Relaxed structures: SnGeSi10

One point defect at a time was put into SnGeSi10: Ge-on-Si antisite (site 5 of 10); Ge vacancy. The perfect cell has 48 atoms. Its lattice was held, and the atoms relaxed.

SnGeSi10 (P3m1), relaxed in r2SCAN+rVV10:
{"group": "P3m1", "cell": {"a": 3.917, "c": 19.244}, "sites": [["Ge", "1c", "2/3", "1/3", 0.0897], ["Si", "1a", 0, 0, 0.1314], ["Si", "1a", 0, 0, 0.2534], ["Si", "1a", 0, 0, 0.6161], ["Si", "1a", 0, 0, 0.7374], ["Si", "1b", "1/3", "2/3", 0.2927], ["Si", "1b", "1/3", "2/3", 0.4151], ["Si", "1b", "1/3", "2/3", 0.9261], ["Si", "1c", "2/3", "1/3", 0.4545], ["Si", "1c", "2/3", "1/3", 0.5769], ["Si", "1c", "2/3", "1/3", 0.9649], ["Sn", "1b", "1/3", "2/3", 0.7916]]}

A neutral Ge-on-Si antisite (site 5 of 10) in SnGeSi10 (P3m1), 48-atom cell, relaxed in r2SCAN:
{"group": "P3m1", "cell": {"a": 7.849, "c": 19.277}, "sites": [["Ge", "1a", 0, 0, 0.5847], ["Ge", "1c", "2/3", "1/3", 0.9107], ["Ge", "3d", 0.1667, 0.3333, 0.9103], ["Si", "1a", 0, 0, 0.0739], ["Si", "1a", 0, 0, 0.709], ["Si", "1b", "1/3", "2/3", 0.2619], ["Si", "1b", "1/3", "2/3", 0.383], ["Si", "1b", "1/3", "2/3", 0.7467], ["Si", "1b", "1/3", "2/3", 0.8687], ["Si", "1c", "2/3", "1/3", 0.0353], ["Si", "1c", "2/3", "1/3", 0.423], ["Si", "1c", "2/3", "1/3", 0.5454], ["Si", "3d", 0.0001, 0.5, 0.5849], ["Si", "3d", 0.0001, 0.5001, 0.7073], ["Si", "3d", 0.1667, 0.3334, 0.0352], ["Si", "3d", 0.1671, 0.3341, 0.4227], ["Si", "3d", 0.1686, 0.3372, 0.5448], ["Si", "3d", 0.3333, 0.1667, 0.2625], ["Si", "3d", 0.3333, 0.1667, 0.3838], ["Si", "3d", 0.3338, 0.1669, 0.8689], ["Si", "3d", 0.3339, 0.1669, 0.747], ["Si", "3d", 0.5, 0.0001, 0.0739], ["Sn", "1a", 0, 0, 0.2085], ["Sn", "3d", 0.5002, 0.0004, 0.2084]]}

A neutral Ge-on-Si antisite (site 5 of 10) in SnGeSi10 (P3m1), 48-atom cell, relaxed in PBEsol:
{"group": "P3m1", "cell": {"a": 7.823, "c": 19.261}, "sites": [["Ge", "1a", 0, 0, 0.5848], ["Ge", "1c", "2/3", "1/3", 0.9104], ["Ge", "3d", 0.1667, 0.3333, 0.91], ["Si", "1a", 0, 0, 0.0736], ["Si", "1a", 0, 0, 0.7092], ["Si", "1b", "1/3", "2/3", 0.2625], ["Si", "1b", "1/3", "2/3", 0.3835], ["Si", "1b", "1/3", "2/3", 0.7463], ["Si", "1b", "1/3", "2/3", 0.8683], ["Si", "1c", "2/3", "1/3", 0.035], ["Si", "1c", "2/3", "1/3", 0.4236], ["Si", "1c", "2/3", "1/3", 0.546], ["Si", "3d", 0.0002, 0.5001, 0.585], ["Si", "3d", 0.1667, 0.3334, 0.0348], ["Si", "3d", 0.1671, 0.3343, 0.4231], ["Si", "3d", 0.169, 0.3379, 0.5452], ["Si", "3d", 0.3332, 0.1666, 0.3845], ["Si", "3d", 0.3333, 0.1666, 0.2633], ["Si", "3d", 0.3337, 0.1668, 0.8685], ["Si", "3d", 0.3339, 0.167, 0.7467], ["Si", "3d", 0.5001, 0.0001, 0.0736], ["Si", "3d", 0.5001, 0.0001, 0.7073], ["Sn", "1a", 0, 0, 0.2079], ["Sn", "3d", 0.5003, 0.0005, 0.2077]]}

A neutral Ge-on-Si antisite (site 5 of 10) in SnGeSi10 (P3m1), 48-atom cell, relaxed in r2SCAN+rVV10:
{"group": "P3m1", "cell": {"a": 7.834, "c": 19.244}, "sites": [["Ge", "1a", 0, 0, 0.5847], ["Ge", "1c", "2/3", "1/3", 0.9107], ["Ge", "3d", 0.1667, 0.3333, 0.9104], ["Si", "1a", 0, 0, 0.0739], ["Si", "1a", 0, 0, 0.7091], ["Si", "1b", "1/3", "2/3", 0.2619], ["Si", "1b", "1/3", "2/3", 0.383], ["Si", "1b", "1/3", "2/3", 0.7467], ["Si", "1b", "1/3", "2/3", 0.8687], ["Si", "1c", "2/3", "1/3", 0.0353], ["Si", "1c", "2/3", "1/3", 0.423], ["Si", "1c", "2/3", "1/3", 0.5454], ["Si", "3d", 0.0001, 0.5, 0.5849], ["Si", "3d", 0.0001, 0.5001, 0.7073], ["Si", "3d", 0.1667, 0.3334, 0.0352], ["Si", "3d", 0.167, 0.3341, 0.4226], ["Si", "3d", 0.1686, 0.3372, 0.5448], ["Si", "3d", 0.3333, 0.1667, 0.2626], ["Si", "3d", 0.3333, 0.1667, 0.3838], ["Si", "3d", 0.3338, 0.1669, 0.869], ["Si", "3d", 0.3339, 0.1669, 0.747], ["Si", "3d", 0.5, 0.0001, 0.0739], ["Sn", "1a", 0, 0, 0.2083], ["Sn", "3d", 0.5002, 0.0004, 0.2082]]}

A neutral Ge vacancy in SnGeSi10 (P3m1), 48-atom cell, relaxed in r2SCAN:
{"group": "P3m1", "cell": {"a": 7.849, "c": 19.277}, "sites": [["Ge", "3d", 0.0013, 0.5007, 0.9124], ["Si", "1a", 0, 0, 0.4255], ["Si", "1a", 0, 0, 0.5483], ["Si", "1a", 0, 0, 0.9281], ["Si", "1b", "1/3", "2/3", 0.0745], ["Si", "1b", "1/3", "2/3", 0.5909], ["Si", "1b", "1/3", "2/3", 0.7154], ["Si", "1c", "2/3", "1/3", 0.2626], ["Si", "1c", "2/3", "1/3", 0.3856], ["Si", "1c", "2/3", "1/3", 0.75], ["Si", "1c", "2/3", "1/3", 0.872], ["Si", "3d", 0.0006, 0.5003, 0.4257], ["Si", "3d", 0.001, 0.5005, 0.5491], ["Si", "3d", 0.1607, 0.3214, 0.8763], ["Si", "3d", 0.1644, 0.3288, 0.7528], ["Si", "3d", 0.1656, 0.3312, 0.2636], ["Si", "3d", 0.1664, 0.3328, 0.3856], ["Si", "3d", 0.3274, 0.1637, 0.0696], ["Si", "3d", 0.3328, 0.1664, 0.7112], ["Si", "3d", 0.3329, 0.1664, 0.5883], ["Si", "3d", 0.5006, 0.0011, 0.0365], ["Sn", "1b", "1/3", "2/3", 0.2092], ["Sn", "3d", 0.3318, 0.1659, 0.2049]]}

A neutral Ge vacancy in SnGeSi10 (P3m1), 48-atom cell, relaxed in PBEsol:
{"group": "P3m1", "cell": {"a": 7.823, "c": 19.261}, "sites": [["Ge", "3d", 0.0032, 0.5016, 0.9128], ["Si", "1a", 0, 0, 0.4256], ["Si", "1a", 0, 0, 0.5487], ["Si", "1a", 0, 0, 0.9519], ["Si", "1b", "1/3", "2/3", 0.0718], ["Si", "1b", "1/3", "2/3", 0.5934], ["Si", "1b", "1/3", "2/3", 0.7202], ["Si", "1c", "2/3", "1/3", 0.2571], ["Si", "1c", "2/3", "1/3", 0.3823], ["Si", "1c", "2/3", "1/3", 0.751], ["Si", "1c", "2/3", "1/3", 0.873], ["Si", "3d", 0.0013, 0.5006, 0.5495], ["Si", "3d", 0.1554, 0.3108, 0.8811], ["Si", "3d", 0.1626, 0.3252, 0.7565], ["Si", "3d", 0.1645, 0.329, 0.2625], ["Si", "3d", 0.1662, 0.3323, 0.3848], ["Si", "3d", 0.3042, 0.1521, 0.0608], ["Si", "3d", 0.3323, 0.1661, 0.7124], ["Si", "3d", 0.3327, 0.1664, 0.5891], ["Si", "3d", 0.5001, 0.0002, 0.4251], ["Si", "3d", 0.5025, 0.005, 0.0369], ["Sn", "1b", "1/3", "2/3", 0.2067], ["Sn", "3d", 0.3273, 0.1636, 0.1982]]}

A neutral Ge vacancy in SnGeSi10 (P3m1), 48-atom cell, relaxed in r2SCAN+rVV10:
{"group": "P3m1", "cell": {"a": 7.834, "c": 19.244}, "sites": [["Ge", "3d", 0.0015, 0.5007, 0.9126], ["Si", "1a", 0, 0, 0.4255], ["Si", "1a", 0, 0, 0.5483], ["Si", "1a", 0, 0, 0.9311], ["Si", "1b", "1/3", "2/3", 0.0742], ["Si", "1b", "1/3", "2/3", 0.5914], ["Si", "1b", "1/3", "2/3", 0.7163], ["Si", "1c", "2/3", "1/3", 0.2615], ["Si", "1c", "2/3", "1/3", 0.385], ["Si", "1c", "2/3", "1/3", 0.7502], ["Si", "1c", "2/3", "1/3", 0.8722], ["Si", "3d", 0.0005, 0.5002, 0.4255], ["Si", "3d", 0.001, 0.5005, 0.5491], ["Si", "3d", 0.1601, 0.3203, 0.8771], ["Si", "3d", 0.1641, 0.3281, 0.7534], ["Si", "3d", 0.1655, 0.331, 0.2634], ["Si", "3d", 0.1664, 0.3327, 0.3854], ["Si", "3d", 0.323, 0.1615, 0.0684], ["Si", "3d", 0.3327, 0.1664, 0.7114], ["Si", "3d", 0.3328, 0.1664, 0.5884], ["Si", "3d", 0.5008, 0.0016, 0.0367], ["Sn", "1b", "1/3", "2/3", 0.2088], ["Sn", "3d", 0.3309, 0.1654, 0.2039]]}
